Crystal record: B4PBiSb2 (R3m)

This crystal was derived from B4PAsSb2 (R3m; itself made from BAs by substitution) by replacing As by Bi.

Method
Structure relaxed by r2SCAN in our DFT code. Also run on that structure: G0W0@HSE06 (VASP). Relaxed separately: PBEsol (our DFT code).

Computing times, on virtual CPUs of a shared AMD EPYC server
Method | k-points | One run
r2SCAN (our DFT code) | 8×8×8 | 90 s on 1 CPU
r2SCAN (VASP) | 8×8×8 | not given
PBEsol (our DFT code) | 8×8×8 | 59 s on 1 CPU
rSCAN (VASP) | 8×8×8 | not given
r2SCAN0 (our DFT code) | 4×4×4 | 70 s on 1 CPU
HSE06 (our DFT code) | 8×8×8 | 75 s on 8 CPUs
G0W0@HSE06 (VASP) | 4×4×4 | not given
evGW0@PBEsol (VASP) | 4×4×4 | not given
RPA@r2SCAN (VASP) | n/a | not given
One run is the wall time to compute the 8-atom cell from scratch, at fixed geometry with those k-points, plus any analysis of its bands, orbitals and charges, which differs between methods. Semilocal runs correct the energies, forces and stresses of r2SCAN0 (our DFT code) for a coarse k-mesh, and a single run's time leaves them out. The RPA's time for a cell covers about twenty starts of its program, on the primitive cell and several k-meshes, which count as one run.

The G0W0@HSE06 gap is rough, as its basis and k-mesh aren't fully converged. Spin-orbit coupling is left out of the properties listed below, though the crystal holds Bi and Sb. The formation energy's elemental references include orthorhombic P.

Structure
The crystal is trigonal (R3m). Its primitive cell in POSCAR format:
B4PBiSb2
1.0
1.8201 0 3.1526
1.8201 0 -3.1526
-1.8201 11.9009 1.0509
B P Bi Sb
4 1 1 2
Direct
0.0564 0.1127 0.1691
0.8081 0.6163 0.4244
0.5662 0.1323 0.6985
0.3183 0.6366 0.9548
0.0019 0.0038 0.0058
0.4996 0.9992 0.4988
0.7454 0.4907 0.2361
0.2542 0.5084 0.7626

Stability
At 0 K, r2SCAN finds no imaginary vibration at the zone centre. In r2SCAN it is unstable against its elements. The RPA's numerical error is about 5 meV per atom in a crystal with a clear gap and 15 in one without, or at times three times that, so it doesn't resolve smaller differences. In RPA@r2SCAN (VASP), at the r2SCAN geometry, this crystal's formation energy from the elements is 0.309 eV/atom.

Properties
Property | Method and value
Band gap (eV) | r2SCAN gives 0.38, G0W0@HSE06 gives 0.92, PBEsol gives 0.17
Formation energy (eV/atom) | r2SCAN gives 0.374, PBEsol gives 0.408
Volume per atom (Å³) | r2SCAN gives 17.07, PBEsol gives 16.79
Bulk modulus (GPa) | PBEsol gives 108

In r2SCAN the gap is direct; the conduction edge is mainly B s and P s. The self-consistent evGW0@PBEsol in the program VASP gives a band gap of 0.70 eV. r2SCAN0 typically makes a semiconductor's gap 0.7 eV too wide. The hybrid r2SCAN0 in our DFT code disagrees on the band gap, giving 1.59 eV.